Relaxed structures: InGa2

In InGa2, every Ga atom was replaced by Al, Si or Zn. Each began in the structure of InGa2, and the atoms and the lattice relaxed within its symmetry.

InGa2 (R-3m), relaxed in r2SCAN (our DFT code) (doubtful: two programs disagree under PBEsol):
{"group": "R-3m", "cell": {"a": 4.193, "c": 13.537}, "sites": [["Ga", "6c", 0, 0, 0.2091], ["In", "3a", 0, 0, 0]]}

InGa2 (R-3m), relaxed in PBEsol (our DFT code) (doubtful: two programs disagree under PBEsol):
{"group": "R-3m", "cell": {"a": 4.166, "c": 13.478}, "sites": [["Ga", "6c", 0, 0, 0.2123], ["In", "3a", 0, 0, 0]]}

InGa2 (R-3m), relaxed in r2SCAN+SOC (our DFT code):
{"group": "R-3m", "cell": {"a": 4.192, "c": 13.526}, "sites": [["Ga", "6c", 0, 0, 0.2092], ["In", "3a", 0, 0, 0]]}

InGa2 (R-3m), relaxed in OFR2 (VASP):
{"group": "R-3m", "cell": {"a": 4.147, "c": 13.428}, "sites": [["Ga", "6c", 0, 0, 0.2105], ["In", "3a", 0, 0, 0]]}

InGa2 (R-3m), relaxed in HSE06 (our DFT code):
{"group": "R-3m", "cell": {"a": 4.25, "c": 13.425}, "sites": [["Ga", "6c", 0, 0, 0.2127], ["In", "3a", 0, 0, 0]]}

InGa2 (R-3m), relaxed in HSE12s (our DFT code):
{"group": "R-3m", "cell": {"a": 4.255, "c": 13.424}, "sites": [["Ga", "6c", 0, 0, 0.2127], ["In", "3a", 0, 0, 0]]}

InGa2 (R-3m), relaxed in LDA (SIESTA):
{"group": "R-3m", "cell": {"a": 4.124, "c": 13.381}, "sites": [["Ga", "6c", 0, 0, 0.213], ["In", "3a", 0, 0, 0]]}

InAl2 (R-3m), relaxed in PBEsol (our DFT code) (doubtful: two programs disagree under PBEsol):
{"group": "R-3m", "cell": {"a": 4.259, "c": 12.971}, "sites": [["Al", "6c", 0, 0, 0.2177], ["In", "3a", 0, 0, 0]]}

InAl2 (R-3m), relaxed in r2SCAN+SOC (our DFT code):
{"group": "R-3m", "cell": {"a": 4.291, "c": 13.033}, "sites": [["Al", "6c", 0, 0, 0.2142], ["In", "3a", 0, 0, 0]]}

InAl2 (R-3m), relaxed in OFR2 (VASP):
{"group": "R-3m", "cell": {"a": 4.269, "c": 12.969}, "sites": [["Al", "6c", 0, 0, 0.2153], ["In", "3a", 0, 0, 0]]}

InAl2 (R-3m), relaxed in HSE06 (our DFT code):
{"group": "R-3m", "cell": {"a": 4.306, "c": 13.065}, "sites": [["Al", "6c", 0, 0, 0.2145], ["In", "3a", 0, 0, 0]]}

InAl2 (R-3m), relaxed in HSE12s (our DFT code):
{"group": "R-3m", "cell": {"a": 4.31, "c": 13.055}, "sites": [["Al", "6c", 0, 0, 0.2145], ["In", "3a", 0, 0, 0]]}

InAl2 (R-3m), relaxed in LDA (SIESTA):
{"group": "R-3m", "cell": {"a": 4.244, "c": 12.788}, "sites": [["Al", "6c", 0, 0, 0.2196], ["In", "3a", 0, 0, 0]]}

InSi2 (R-3m), relaxed in PBEsol (our DFT code):
{"group": "R-3m", "cell": {"a": 3.706, "c": 15.646}, "sites": [["In", "3a", 0, 0, 0], ["Si", "6c", 0, 0, 0.1998]]}

InSi2 (R-3m), relaxed in r2SCAN+SOC (our DFT code):
{"group": "R-3m", "cell": {"a": 3.732, "c": 15.83}, "sites": [["In", "3a", 0, 0, 0], ["Si", "6c", 0, 0, 0.1984]]}

InSi2 (R-3m), relaxed in OFR2 (VASP):
{"group": "R-3m", "cell": {"a": 3.718, "c": 15.722}, "sites": [["In", "3a", 0, 0, 0], ["Si", "6c", 0, 0, 0.1992]]}

InSi2 (R-3m), relaxed in HSE06 (our DFT code):
{"group": "R-3m", "cell": {"a": 3.728, "c": 15.886}, "sites": [["In", "3a", 0, 0, 0], ["Si", "6c", 0, 0, 0.198]]}

InSi2 (R-3m), relaxed in HSE12s (our DFT code):
{"group": "R-3m", "cell": {"a": 3.726, "c": 15.887}, "sites": [["In", "3a", 0, 0, 0], ["Si", "6c", 0, 0, 0.1977]]}

InSi2 (R-3m), relaxed in LDA (SIESTA):
{"group": "R-3m", "cell": {"a": 3.69, "c": 15.473}, "sites": [["In", "3a", 0, 0, 0], ["Si", "6c", 0, 0, 0.2004]]}

InZn2 (R-3m), unstable to distortion according to a learned potential, relaxed in PBEsol (our DFT code) (doubtful: two programs disagree under PBEsol):
{"group": "R-3m", "cell": {"a": 4.058, "c": 12.702}, "sites": [["In", "3a", 0, 0, 0], ["Zn", "6c", 0, 0, 0.2159]]}

InZn2 (R-3m), unstable to distortion according to a learned potential, relaxed in r2SCAN+SOC (our DFT code):
{"group": "R-3m", "cell": {"a": 4.102, "c": 12.672}, "sites": [["In", "3a", 0, 0, 0], ["Zn", "6c", 0, 0, 0.216]]}

InZn2 (R-3m), unstable to distortion according to a learned potential, relaxed in OFR2 (VASP):
{"group": "R-3m", "cell": {"a": 4.049, "c": 12.646}, "sites": [["In", "3a", 0, 0, 0], ["Zn", "6c", 0, 0, 0.2155]]}

InZn2 (R-3m), unstable to distortion according to a learned potential, relaxed in HSE06 (our DFT code):
{"group": "R-3m", "cell": {"a": 4.161, "c": 12.85}, "sites": [["In", "3a", 0, 0, 0], ["Zn", "6c", 0, 0, 0.2178]]}

InZn2 (R-3m), unstable to distortion according to a learned potential, relaxed in HSE12s (our DFT code):
{"group": "R-3m", "cell": {"a": 4.185, "c": 12.85}, "sites": [["In", "3a", 0, 0, 0], ["Zn", "6c", 0, 0, 0.2185]]}

InZn2 (R-3m), unstable to distortion according to a learned potential, relaxed in LDA (SIESTA):
{"group": "R-3m", "cell": {"a": 3.919, "c": 12.942}, "sites": [["In", "3a", 0, 0, 0], ["Zn", "6c", 0, 0, 0.2128]]}

InSi2 (R-3m), held on the lattice of InGa2, relaxed in r2SCAN (our DFT code) (doubtful: two programs disagree under PBEsol):
{"group": "R-3m", "cell": {"a": 4.193, "c": 13.537}, "sites": [["In", "3a", 0, 0, 0], ["Si", "6c", 0, 0, 0.207]]}

InSi2 (R-3m), held on the lattice of InGa2, relaxed in PBEsol (our DFT code) (doubtful: two programs disagree under PBEsol):
{"group": "R-3m", "cell": {"a": 4.166, "c": 13.477}, "sites": [["In", "3a", 0, 0, 0], ["Si", "6c", 0, 0, 0.2086]]}

InSi2 (R-3m), held on the lattice of InGa2, relaxed in r2SCAN+SOC (our DFT code):
{"group": "R-3m", "cell": {"a": 4.192, "c": 13.526}, "sites": [["In", "3a", 0, 0, 0], ["Si", "6c", 0, 0, 0.2072]]}

InSi2 (R-3m), held on the lattice of InGa2, relaxed in OFR2 (VASP):
{"group": "R-3m", "cell": {"a": 4.147, "c": 13.428}, "sites": [["In", "3a", 0, 0, 0], ["Si", "6c", 0, 0, 0.2091]]}

InSi2 (R-3m), held on the lattice of InGa2, relaxed in HSE06 (our DFT code):
{"group": "R-3m", "cell": {"a": 4.249, "c": 13.429}, "sites": [["In", "3a", 0, 0, 0], ["Si", "6c", 0, 0, 0.2077]]}

InSi2 (R-3m), held on the lattice of InGa2, relaxed in HSE12s (our DFT code):
{"group": "R-3m", "cell": {"a": 4.255, "c": 13.423}, "sites": [["In", "3a", 0, 0, 0], ["Si", "6c", 0, 0, 0.2071]]}

InSi2 (R-3m), held on the lattice of InGa2, relaxed in LDA (SIESTA):
{"group": "R-3m", "cell": {"a": 4.123, "c": 13.387}, "sites": [["In", "3a", 0, 0, 0], ["Si", "6c", 0, 0, 0.2094]]}
